Relaxed structures: Mo2W2HO11

A second H atom was put on O sites at different distances from the first, in H-doped MoWO6. All runs used one cell of 16 atoms, in which the atoms and the lattice relaxed.

Mo2W2HO11 (I4mm), relaxed in PBE:
{"group": "I4mm", "cell": {"a": 7.531, "c": 8.135}, "sites": [["H", "2a", 0, 0, 0.5137], ["Mo", "4b", 0, 0.5, 0.2859], ["O", "2a", 0, 0, 0.9945], ["O", "4b", 0, 0.5, 0.4973], ["O", "8d", 0, 0.2476, 0.2546], ["O", "8d", 0, 0.248, 0.7418], ["W", "2a", 0, 0, 0.2103], ["W", "2a", 0, 0, 0.7295]]}

MoWHO5 (Cm), close pair, relaxed in PBE:
{"group": "Cm", "cell": {"a": 10.688, "b": 7.61, "c": 7.596, "beta": 134.48}, "sites": [["H", "2a", 0.0167, 0.5, 0.0189], ["H", "2a", 0.246, 0.5, 0.4753], ["Mo", "2a", 0.0037, 0, 0.2573], ["Mo", "2a", 0.4936, 0.5, 0.7472], ["O", "2a", 0.0135, 0.5, 0.5105], ["O", "2a", 0.2472, 0.5, 0.0063], ["O", "2a", 0.2519, 0, 0.9883], ["O", "2a", 0.2538, 0, 0.5094], ["O", "2a", 0.4929, 0.5, 0.4959], ["O", "2a", 0.4935, 0.5, 0.9921], ["O", "4b", 0.0075, 0.2562, 0.2508], ["O", "4b", 0.4913, 0.2492, 0.75], ["W", "2a", 0.0027, 0.5, 0.7528], ["W", "2a", 0.4869, 0, 0.2445]]}

MoWHO5 (Imm2), far pair, spin-polarized, relaxed in PBE:
{"group": "Imm2", "cell": {"a": 7.598, "b": 7.616, "c": 7.622}, "sites": [["H", "2a", 0, 0, 0.0001], ["H", "2b", 0, 0.5, 0.5001], ["Mo", "2b", 0, 0.5, 0.2447], ["Mo", "2b", 0, 0.5, 0.755], ["O", "2a", 0, 0, 0.5001], ["O", "2b", 0, 0.5, 0.0003], ["O", "4c", 0.2491, 0, 0.7612], ["O", "4c", 0.2491, 0, 0.2389], ["O", "4d", 0, 0.2496, 0.249], ["O", "4d", 0, 0.2496, 0.751], ["W", "2a", 0, 0, 0.2538], ["W", "2a", 0, 0, 0.7458]]}
